Relaxed structures: FeGe2SeTe2

In FeGe2SeTe2, every Ge atom was replaced by Cd, Hg or Pb. Each began in the structure of FeGe2SeTe2, and the atoms and the lattice relaxed within its symmetry.

FeCd2SeTe2 (C2/m), held on the lattice of FeGe2SeTe2, spin-polarized, relaxed in PBEsol (VASP) (doubtful: the cell's symmetry or starting geometry may have kept it from a lower structure):
{"group": "C2/m", "cell": {"a": 6.976, "b": 11.782, "c": 6.95, "beta": 110.29}, "sites": [["Cd", "4g", 0, 0.3396, 0], ["Cd", "4h", 0, 0.1604, 0.5], ["Fe", "2a", 0, 0, 0], ["Fe", "2d", 0, 0.5, 0.5], ["Se", "4i", 0.2498, 0, 0.7502], ["Te", "8j", 0.2499, 0.3533, 0.75]]}
